Crystal record: CdZn5STe4Se (Cm)

CdZn5STe4Se was derived from CdZn5SSe5 (Cm; itself made from ZnSe by substitution) by replacing 80% of the Se by Te in an ordered pattern.

How was it computed?
Structure relaxed by HSE06 in our DFT code. Relaxed separately: r2SCAN (our DFT code).

Computing times, on virtual CPUs of a shared AMD EPYC server
Method | k-points | One run
HSE06 (our DFT code) | 4×4×2 | 2.6 min on 2 CPUs
r2SCAN (our DFT code) | 6×6×3 | 3.6 min on 1 CPU
TASK (VASP) | 6×6×3 | not given
LAK (VASP) | 6×6×3 | not given
DSH (our DFT code) | 4×4×2 | 2.1 min on 2 CPUs
One run is the wall time to compute the 12-atom cell from scratch, at fixed geometry with those k-points, plus any analysis of its bands, orbitals and charges, which differs between methods. One run of DSH (our DFT code) leaves out the run for its permittivity. Semilocal runs correct the energies, forces and stresses of HSE06 (our DFT code) for a coarse k-mesh, and a single run's time leaves them out.

Spin-orbit coupling is left out of the properties listed below, though the crystal holds Te. The formation energy's elemental references include the S8 molecule. The HSE06 k-mesh is coarse, which can put its gap about 0.05 eV off.

What does the calculation predict?
Property | Method and value
Band gap (eV) | HSE06 gives 1.78, r2SCAN gives 1.36
Formation energy (eV/atom) | HSE06 gives −0.667, r2SCAN gives −0.629
Volume per atom (Å³) | HSE06 gives 27.30, r2SCAN gives 26.93

In HSE06 the gap is direct. Local-orbital rev-vdW-DF2 in the program CP2K disagrees on the band gap, giving 0.60 eV. PBEsol in our DFT code disagrees on the band gap, giving 0.84 eV.

What is known of its stability?
At 0 K, HSE06 finds no imaginary vibration at the zone centre. Its HSE06 energy of mixing from CdZn5SSe5 and CdZn5STe5 in the Cm structure is +11 meV/atom.

Where are the atoms?
data_CdZn5STe4Se
_symmetry_space_group_name_H-M 'Cm'
_symmetry_Int_Tables_number 8
_cell_length_a 15.871
_cell_length_b 4.247
_cell_length_c 10.101
_cell_angle_alpha 90
_cell_angle_beta 105.76
_cell_angle_gamma 90
loop_
_atom_site_label
_atom_site_fract_x
_atom_site_fract_y
_atom_site_fract_z
S1 0.6504 0 0.6846
Zn1 0.1127 0 0.202
Zn2 0.7667 0 0.5764
Zn3 0.0705 0 0.6217
Zn4 0.452 0 0.8948
Zn5 0.7107 0 0.9258
Te1 0.0003 0 0.3527
Te2 0.2543 0 0.4157
Te3 0.935 0 0.735
Te4 0.3125 0 0.9963
Se1 0.5995 0 0.0626
Cd1 0.3852 0 0.2823